Relaxed structures: Mg2Pb2SSe3

One point defect at a time was put into Mg2Pb2SSe3: S vacancy (next to 2 Mg and 4 Pb); Se-on-S antisite (next to 2 Mg and 4 Pb); S vacancy (next to 3 Mg and 3 Pb). The perfect cell has 32 atoms. Its lattice was held, and the atoms relaxed.

Mg2Pb2SSe3 (P1), relaxed in r2SCAN (VASP):
32
Lattice="-6.7575 2.0219 0.0107 0 8.0877 0 -4.2778 -2.0219 -14.4748" pbc="T T T"
Mg -4.33 2.021 -14.42
Mg -4.33 6.065 -14.42
Se -6.201 0 -13.482
Se -6.201 4.044 -13.482
Mg -8.057 2.022 -12.901
Mg -8.057 6.066 -12.901
Se -9.616 4.045 -11.941
Se -9.616 8.089 -11.941
Pb -4.895 0 -10.779
Pb -4.895 4.044 -10.779
S -6.613 2.022 -9.611
S -6.613 6.066 -9.611
Pb -8.567 4.043 -9.039
Pb -8.567 8.087 -9.039
S -3.849 -0.001 -7.928
S -3.849 4.043 -7.928
Mg -5.396 2.021 -7.308
Mg -5.396 6.065 -7.308
Se -7.393 4.045 -6.301
Se -7.393 8.089 -6.301
Mg -2.51 0 -5.776
Mg -2.51 4.044 -5.776
Se -4.061 2.022 -4.823
Se -4.061 6.066 -4.823
Pb -6.091 4.044 -3.675
Pb -6.091 8.088 -3.675
Se -1.146 0 -2.49
Se -1.146 4.044 -2.49
Pb -3.151 2.022 -1.838
Pb -3.151 6.065 -1.838
Se -5.166 4.043 -0.643
Se -5.166 8.087 -0.643

Mg2Pb2SSe3 (P1), relaxed in PBEsol (VASP):
32
Lattice="-6.6952 2.0177 0.0454 0 8.0707 0 -4.1632 -2.0177 -14.0409" pbc="T T T"
Mg -4.237 2.017 -14.021
Mg -4.237 6.052 -14.021
Se -6.035 0 -13.104
Se -6.035 4.035 -13.104
Mg -7.783 2.018 -12.217
Mg -7.783 6.054 -12.217
Se -9.513 4.037 -11.573
Se -9.513 8.072 -11.573
Pb -4.769 0.001 -10.443
Pb -4.769 4.036 -10.443
S -6.64 2.018 -9.558
S -6.64 6.053 -9.558
Pb -8.527 4.034 -8.735
Pb -8.527 8.07 -8.735
S -3.779 -0.001 -7.676
S -3.779 4.034 -7.676
Mg -5.376 2.017 -7.088
Mg -5.376 6.052 -7.088
Se -7.227 4.036 -6.12
Se -7.227 8.071 -6.12
Mg -2.375 0 -5.439
Mg -2.375 4.036 -5.439
Se -4.011 2.019 -4.685
Se -4.011 6.054 -4.685
Pb -5.951 4.036 -3.485
Pb -5.951 8.071 -3.485
Se -1.177 0 -2.587
Se -1.177 4.035 -2.587
Pb -3.144 2.017 -1.738
Pb -3.144 6.052 -1.738
Se -5.057 4.034 -0.537
Se -5.057 8.069 -0.537

A neutral S vacancy (next to 2 Mg and 4 Pb) in Mg2Pb2SSe3 (P1), 32-atom cell, relaxed in r2SCAN (VASP):
31
Lattice="-6.7575 2.0219 0.0107 0 8.0877 0 -4.2778 -2.0219 -14.4748" pbc="T T T"
Mg -4.341 2.012 -14.39
Mg -4.337 6.032 -14.394
Se -6.226 4.039 -13.506
Se -6.216 -0.001 -13.434
Mg -8.095 1.995 -12.887
Mg -8.08 6.055 -12.86
Se -9.642 4.027 -11.915
Se -9.7 8.013 -11.927
Pb -4.885 4.062 -10.791
Pb -5.135 0.2 -10.659
S -6.625 6.099 -9.653
Pb -8.379 8.324 -9.197
Pb -8.497 3.924 -9.099
S -3.953 3.843 -7.977
S -3.823 -0.007 -7.946
Mg -5.339 5.952 -7.369
Mg -5.247 1.885 -7.014
Se -7.312 8.323 -6.356
Se -7.394 4.211 -6.315
Mg -2.557 4.028 -5.886
Mg -2.483 0.004 -5.775
Se -4.018 6.034 -4.897
Se -3.98 2.002 -4.704
Pb -6.107 4.07 -3.668
Pb -6.097 8.083 -3.662
Se -1.124 -0.016 -2.486
Se -1.129 4.033 -2.436
Pb -3.15 6.056 -1.834
Pb -3.133 2.014 -1.743
Se -5.174 4.021 -0.627
Se -5.156 8.063 -0.639

A neutral S vacancy (next to 2 Mg and 4 Pb) in Mg2Pb2SSe3 (P1), 32-atom cell, relaxed in PBEsol (VASP):
31
Lattice="-6.6952 2.0177 0.0454 0 8.0707 0 -4.1632 -2.0177 -14.0409" pbc="T T T"
Mg -4.28 2.043 -14.008
Mg -4.286 6.019 -13.979
Se -6.083 0.017 -13.051
Se -6.1 4.012 -13.091
Mg -7.944 1.985 -12.408
Mg -7.844 6.081 -12.157
Se -9.568 4.02 -11.556
Se -9.65 8.078 -11.499
Pb -4.847 3.93 -10.377
Pb -4.951 0.168 -10.34
S -6.658 6.05 -9.581
Pb -8.281 3.75 -8.873
Pb -8.412 8.196 -8.811
S -3.719 0.028 -7.689
S -3.734 4.053 -7.734
Mg -5.302 6.031 -7.118
Mg -5.191 2.06 -6.906
Se -7.206 4.023 -6.168
Se -7.161 8.099 -6.136
Mg -2.346 4.064 -5.549
Mg -2.329 -0.009 -5.433
Se -3.99 6.052 -4.708
Se -3.921 2.042 -4.614
Pb -5.972 4.048 -3.528
Pb -5.939 8.068 -3.473
Se -1.181 -0.009 -2.592
Se -1.169 4.049 -2.555
Pb -3.129 2.015 -1.691
Pb -3.157 6.055 -1.74
Se -5.149 4.018 -0.599
Se -5.067 8.079 -0.498

A neutral Se-on-S antisite (next to 2 Mg and 4 Pb) in Mg2Pb2SSe3 (P1), 32-atom cell, relaxed in r2SCAN (VASP):
32
Lattice="-6.7575 2.0219 0.0107 0 8.0877 0 -4.2778 -2.0219 -14.4748" pbc="T T T"
Mg -4.307 2.006 -14.418
Mg -4.304 6.078 -14.432
Se -6.158 -0.018 -13.496
Se -6.184 4.063 -13.486
Mg -8.031 6.053 -12.916
Mg -7.988 2.036 -12.807
Se -9.574 8.074 -11.975
Se -9.637 4.059 -11.947
Pb -4.855 -0.045 -10.814
Pb -4.872 4.091 -10.826
Se -6.698 2.019 -9.779
S -6.634 6.07 -9.61
Pb -8.641 4.094 -9.025
Pb -8.624 8.032 -9.036
S -3.872 0.01 -7.921
S -3.906 4.033 -7.893
Mg -5.417 2.005 -7.253
Mg -5.432 6.079 -7.305
Se -7.405 4.042 -6.295
Se -7.39 8.099 -6.315
Mg -2.521 0.004 -5.783
Mg -2.532 4.04 -5.762
Se -4.063 2.018 -4.798
Se -4.052 6.071 -4.816
Pb -6.089 4.045 -3.656
Pb -6.094 8.087 -3.665
Se -1.125 0.003 -2.485
Se -1.134 4.04 -2.474
Pb -3.142 2.022 -1.818
Pb -3.145 6.065 -1.843
Se -5.152 8.081 -0.655
Se -5.106 4.048 -0.608

A neutral Se-on-S antisite (next to 2 Mg and 4 Pb) in Mg2Pb2SSe3 (P1), 32-atom cell, relaxed in PBEsol (VASP):
32
Lattice="-6.6952 2.0177 0.0454 0 8.0707 0 -4.1632 -2.0177 -14.0409" pbc="T T T"
Mg -4.236 2.017 -14.019
Mg -4.231 6.053 -14.035
Se -6.011 -0.009 -13.11
Se -6.025 4.046 -13.11
Mg -7.785 2.029 -12.268
Mg -7.765 6.045 -12.212
Se -9.52 4.042 -11.584
Se -9.476 8.069 -11.609
Pb -4.724 -0.036 -10.461
Pb -4.74 4.074 -10.466
Se -6.653 2.018 -9.578
S -6.645 6.053 -9.562
Pb -8.58 4.075 -8.718
Pb -8.567 8.027 -8.717
S -3.776 -0.006 -7.662
S -3.814 4.038 -7.637
Mg -5.397 6.061 -7.085
Mg -5.361 2.006 -7.023
Se -7.246 4.043 -6.118
Se -7.231 8.064 -6.12
Mg -2.371 0 -5.436
Mg -2.377 4.036 -5.414
Se -4.008 2.014 -4.658
Se -4.013 6.059 -4.677
Pb -5.955 4.041 -3.493
Pb -5.954 8.066 -3.474
Se -1.176 0.002 -2.601
Se -1.18 4.033 -2.586
Pb -3.14 6.058 -1.751
Pb -3.138 2.011 -1.726
Se -5.054 4.038 -0.56
Se -5.053 8.065 -0.545

A neutral S vacancy (next to 3 Mg and 3 Pb) in Mg2Pb2SSe3 (P1), 32-atom cell, relaxed in r2SCAN (VASP):
31
Lattice="-6.7575 2.0219 0.0107 0 8.0877 0 -4.2778 -2.0219 -14.4748" pbc="T T T"
Mg -4.323 2.029 -14.429
Mg -4.263 6.071 -14.214
Se -6.179 -0.009 -13.589
Se -6.137 4.077 -13.614
Mg -8.04 2.01 -12.883
Mg -8.023 6.089 -12.882
Se -9.47 4.058 -11.956
Se -9.568 8.091 -11.895
Pb -4.954 4.091 -10.683
Pb -4.706 -0.002 -10.542
S -6.631 2.001 -9.563
S -6.471 6.122 -9.603
Pb -8.781 3.82 -9.114
Pb -8.707 8.289 -9.024
S -3.923 3.987 -8.019
Mg -5.648 5.786 -7.287
Mg -5.683 2.258 -7.229
Se -7.339 8.09 -6.329
Se -7.437 4.06 -6.242
Mg -2.558 4.054 -5.893
Mg -2.263 -0.031 -5.26
Se -4.11 1.957 -5.083
Se -4.084 6.112 -5.109
Pb -6.003 4.059 -3.667
Pb -6.017 8.069 -3.718
Se -1.22 0.001 -2.81
Se -1.122 4.038 -2.537
Pb -3.131 2.034 -1.761
Pb -3.113 6.056 -1.786
Se -5.163 4.025 -0.632
Se -5.157 8.109 -0.637

A neutral S vacancy (next to 3 Mg and 3 Pb) in Mg2Pb2SSe3 (P1), 32-atom cell, relaxed in PBEsol (VASP):
31
Lattice="-6.6952 2.0177 0.0454 0 8.0707 0 -4.1632 -2.0177 -14.0409" pbc="T T T"
Mg -4.223 2.018 -13.975
Mg -4.204 6.054 -13.949
Se -6.008 4.032 -13.184
Se -6.014 0.008 -13.134
Mg -7.773 2.013 -12.207
Mg -7.751 6.071 -12.125
Se -9.428 4.038 -11.548
Se -9.498 8.085 -11.535
Pb -4.801 4.062 -10.427
Pb -4.675 -0.02 -10.271
S -6.647 2.011 -9.506
S -6.584 6.06 -9.547
Pb -8.714 3.836 -8.737
Pb -8.667 8.242 -8.695
S -3.831 4.023 -7.745
Mg -5.591 5.844 -7.162
Mg -5.576 2.212 -7.099
Se -7.146 8.084 -6.166
Se -7.288 4.034 -6.069
Mg -2.403 4.046 -5.463
Mg -2.176 -0.018 -5.125
Se -4.022 1.943 -4.913
Se -4.002 6.129 -4.944
Pb -5.862 4.052 -3.503
Pb -5.884 8.056 -3.511
Se -1.181 4.022 -2.701
Se -1.13 0.014 -2.625
Pb -3.138 2.025 -1.69
Pb -3.129 6.048 -1.743
Se -5.048 4.044 -0.527
Se -5.028 8.063 -0.51
